Relaxed structures: CdSiP2

A uniaxial stress strained CdSiP2 along [110]. Positive strain is tensile. The atoms and the rest of the lattice relaxed, so that the only stress is the imposed one.

CdSiP2 (I-42d), relaxed in LDA (VASP):
{"group": "I-42d", "cell": {"a": 5.602, "c": 10.483}, "sites": [["Cd", "4a", 0, 0, 0], ["P", "8d", 0.2086, 0.75, 0.625], ["Si", "4b", 0, 0, 0.5]]}

CdSiP2 (I-42d), +1.2% uniaxial strain along [110], relaxed in r2SCAN (our DFT code):
{"group": "Fdd2", "cell": {"a": 8.055, "b": 8.15, "c": 10.402}, "sites": [["Cd", "8a", 0, 0, 0.2507], ["P", "16b", 0.0231, 0.2265, 0.8745], ["Si", "8a", 0, 0, 0.7503]]}

CdSiP2 (I-42d), +1.2% uniaxial strain along [110], relaxed in PBEsol (our DFT code):
{"group": "Fdd2", "cell": {"a": 7.983, "b": 8.078, "c": 10.42}, "sites": [["Cd", "8a", 0, 0, 0.2508], ["P", "16b", 0.0214, 0.2283, 0.8745], ["Si", "8a", 0, 0, 0.7503]]}

CdSiP2 (I-42d), +1.2% uniaxial strain along [110], relaxed in LDA (VASP):
{"group": "Fdd2", "cell": {"a": 7.924, "b": 8.018, "c": 10.405}, "sites": [["Cd", "8a", 0, 0, 0.2508], ["P", "16b", 0.0207, 0.229, 0.8744], ["Si", "8a", 0, 0, 0.7503]]}

CdSiP2 (I-42d), +2.4% uniaxial strain along [110], relaxed in r2SCAN (our DFT code):
{"group": "Fdd2", "cell": {"a": 8.058, "b": 8.247, "c": 10.32}, "sites": [["Cd", "8a", 0, 0, 0.2514], ["P", "16b", 0.0232, 0.2261, 0.874], ["Si", "8a", 0, 0, 0.7507]]}

CdSiP2 (I-42d), +2.4% uniaxial strain along [110], relaxed in PBEsol (our DFT code):
{"group": "Fdd2", "cell": {"a": 7.986, "b": 8.174, "c": 10.338}, "sites": [["Cd", "8a", 0, 0, 0.2514], ["P", "16b", 0.0214, 0.228, 0.8739], ["Si", "8a", 0, 0, 0.7507]]}

CdSiP2 (I-42d), +2.4% uniaxial strain along [110], relaxed in LDA (VASP):
{"group": "Fdd2", "cell": {"a": 7.926, "b": 8.113, "c": 10.323}, "sites": [["Cd", "8a", 0, 0, 0.2515], ["P", "16b", 0.0207, 0.2287, 0.8739], ["Si", "8a", 0, 0, 0.7507]]}

CdSiP2 (I-42d), +3.6% uniaxial strain along [110], relaxed in r2SCAN (our DFT code):
{"group": "Fdd2", "cell": {"a": 8.062, "b": 8.343, "c": 10.235}, "sites": [["Cd", "8a", 0, 0, 0.2519], ["P", "16b", 0.0233, 0.2258, 0.8735], ["Si", "8a", 0, 0, 0.7511]]}

CdSiP2 (I-42d), +3.6% uniaxial strain along [110], relaxed in PBEsol (our DFT code):
{"group": "Fdd2", "cell": {"a": 7.99, "b": 8.269, "c": 10.252}, "sites": [["Cd", "8a", 0, 0, 0.252], ["P", "16b", 0.0216, 0.2277, 0.8734], ["Si", "8a", 0, 0, 0.7512]]}

CdSiP2 (I-42d), +3.6% uniaxial strain along [110], relaxed in LDA (VASP):
{"group": "Fdd2", "cell": {"a": 7.93, "b": 8.208, "c": 10.238}, "sites": [["Cd", "8a", 0, 0, 0.252], ["P", "16b", 0.0209, 0.2285, 0.8734], ["Si", "8a", 0, 0, 0.7512]]}

CdSiP2 (I-42d), +3.6% uniaxial strain along [110], other dimensions held, relaxed in r2SCAN (our DFT code):
{"group": "Fdd2", "cell": {"a": 8.053, "b": 8.343, "c": 10.482}, "sites": [["Cd", "8a", 0, 0, 0.2518], ["P", "16b", 0.0233, 0.2257, 0.8736], ["Si", "8a", 0, 0, 0.751]]}

CdSiP2 (I-42d), +3.6% uniaxial strain along [110], other dimensions held, relaxed in PBEsol (our DFT code):
{"group": "Fdd2", "cell": {"a": 7.982, "b": 8.269, "c": 10.5}, "sites": [["Cd", "8a", 0, 0, 0.2519], ["P", "16b", 0.0216, 0.2276, 0.8735], ["Si", "8a", 0, 0, 0.7511]]}

CdSiP2 (I-42d), +3.6% uniaxial strain along [110], other dimensions held, relaxed in LDA (VASP):
{"group": "Fdd2", "cell": {"a": 7.923, "b": 8.208, "c": 10.483}, "sites": [["Cd", "8a", 0, 0, 0.2519], ["P", "16b", 0.0208, 0.2284, 0.8735], ["Si", "8a", 0, 0, 0.751]]}
